Relaxed structures: MgZnTe2

Biaxial strain was applied to MgZnTe2 in the (0001) plane. Positive strain is tensile. The atoms and the rest of the lattice relaxed, so that the only stress is the imposed one.

MgZnTe2 (P3m1), -1% biaxial strain in the (0001) plane, relaxed in PBE (VASP):
{"group": "P3m1", "cell": {"a": 4.428, "c": 7.432}, "sites": [["Mg", "1c", "2/3", "1/3", 0.503], ["Te", "1a", 0, 0, 0.3621], ["Te", "1c", "2/3", "1/3", 0.8833], ["Zn", "1a", 0, 0, 0.0016]]}

MgZnTe2 (P3m1), +1% biaxial strain in the (0001) plane, relaxed in PBE (VASP):
{"group": "P3m1", "cell": {"a": 4.518, "c": 7.338}, "sites": [["Mg", "1c", "2/3", "1/3", 0.4995], ["Te", "1a", 0, 0, 0.3657], ["Te", "1c", "2/3", "1/3", 0.8852], ["Zn", "1a", 0, 0, 0.9996]]}

MgZnTe2 (P3m1), +2% biaxial strain in the (0001) plane, relaxed in PBE (VASP):
{"group": "P3m1", "cell": {"a": 4.563, "c": 7.292}, "sites": [["Mg", "1c", "2/3", "1/3", 0.4977], ["Te", "1a", 0, 0, 0.3674], ["Te", "1c", "2/3", "1/3", 0.8861], ["Zn", "1a", 0, 0, 0.9988]]}

MgZnTe2 (P3m1), +2% biaxial strain in the (0001) plane, other dimensions held, relaxed in PBE (VASP):
{"group": "P3m1", "cell": {"a": 4.563, "c": 7.385}, "sites": [["Mg", "1c", "2/3", "1/3", 0.4988], ["Te", "1a", 0, 0, 0.3661], ["Te", "1c", "2/3", "1/3", 0.8853], ["Zn", "1a", 0, 0, 0.9999]]}
